Co3PdZr2Si4 (C222)

This crystal was derived from Co2ZrSi2 (I4/mmm) by replacing 25% of the Co by Pd in an ordered pattern.

Method
r2SCAN: meta-GGA DFT (our DFT code), gave the structure
PBEsol: plane-wave DFT (our DFT code), relaxed for itself
PET-OMat-S: machine-learned potential, relaxed for itself

Computing times, on virtual CPUs of a shared AMD EPYC server
Method | k-points | One run
r2SCAN (our DFT code) | 7×7×7 | 1.9 min on 1 CPU
PBEsol (our DFT code) | 7×7×7 | 79 s on 1 CPU
TPSS (VASP) | 7×7×7 | not given
MS-B86bl (VASP) | 7×7×7 | not given
PET-OMat-S | n/a | under 1 s on 1 CPU
One run is the wall time to compute the 10-atom cell from scratch, at fixed geometry with those k-points, plus any analysis of its bands, orbitals and charges, which differs between methods.

The properties listed below are for a state with no moment on Co. The density of states is a broadened average over interpolated bands, and can be 20% or more from the value at the Fermi level itself.

Structure
{"space_group": "C222 (No. 21)", "abc_angstrom": [5.318, 9.817, 5.317], "angles": [90, 90, 90], "sites": [["Si", "8l", 0.2612, 0.1314, 0.239], ["Pd", "2d", 0, 0, 0.5], ["Co", "2b", 0, 0.5, 0], ["Co", "2c", 0, 0.5, 0.5], ["Co", "2a", 0, 0, 0], ["Zr", "4k", 0.25, 0.75, 0.2485]]}

Properties
Property | r2SCAN | PBEsol | PET-OMat-S
Formation energy (eV/atom) | −0.740 | −0.859 | −0.773
Volume per atom (Å³) | 13.88 | 13.72 | 14.17
Bulk modulus (GPa) | 191 | 193 | 169
Density of states within 0.4 eV of E_F (states/eV per atom) | 0.55 | 0.60 | n/a
Shear modulus (GPa) | 105 | 103 | 82
Debye temperature from elasticity (K) | 538 | 530 | 478

It has no band gap in r2SCAN, and the states at the Fermi level are mainly Co d and Zr d.

Stability
At 0 K, PBEsol finds no imaginary vibration at the zone centre. Its r2SCAN energy of mixing from Co2ZrSi2 and Pd2ZrSi2 in the I4/mmm structure is +35 meV/atom.